Computed properties of RhFe4 (R-3m)

RhFe4 was built from RhCo4 (R-3m; itself made from Co by substitution) by replacing Co by Fe.

Quantum ESPRESSO relaxed the cell in PBEsol, with GBRV 1.5 ultrasoft PBEsol pseudopotentials, cutoffs of 45 Ry for the orbitals and 360 Ry for the density, and Gaussian smearing of 0.1 eV. That geometry also served for all-electron WC (FLEUR). A copy was also relaxed with the machine-learned potential PET-OMat-S.

Computing times, on virtual CPUs of a shared server
Method | k-points | One run
PBEsol (Quantum ESPRESSO) | 16×16×16 | 7.1 min on 16 CPUs
WC (FLEUR) | 16×16×16 | not given
PET-OMat-S | n/a | under 1 s on 1 CPU
One run is the wall time to compute the 5-atom cell from scratch, at fixed geometry with those k-points, plus any analysis of its bands, orbitals and charges, which differs between methods.

The density of states is a broadened average over interpolated bands, and can be 20% or more from the value at the Fermi level itself. The spins were started parallel, and another order may lie lower.

The crystal is trigonal (R-3m). Its primitive cell in extended XYZ format, in Å:
5
Lattice="0 1.3126 2.2734 0 2.6251 0 -10.0606 -1.3126 0.7578" pbc="T T T"
Fe -5.991 1.313 2.273
Fe -4.07 1.313 0.758
Fe -2.105 2.625 1.516
Fe -7.956 0 1.516
Rh 0 0 0

Property | PBEsol | PET-OMat-S | WC
Formation energy (eV/atom) | 0.128 | 0.103 | n/a
Spin moment per atom (μB) | 2.15 | n/a | 1.99
Volume per atom (Å³) | 12.01 | 11.68 | n/a
Bulk modulus (GPa) | n/a | 122 | n/a
Density of states at E_F (states/eV per atom) | 1.22 | n/a | 1.39

It has no band gap in PBEsol, and the states at the Fermi level are mainly Fe d. In VASP, PBEsol gives a spin moment per atom of 1.96 μB and a density of states at E_F of 1.40 states/eV per atom.

At 0 K, PET-OMat-S finds no imaginary vibration in a supercell of 80 atoms. In PBEsol it is unstable against its elements.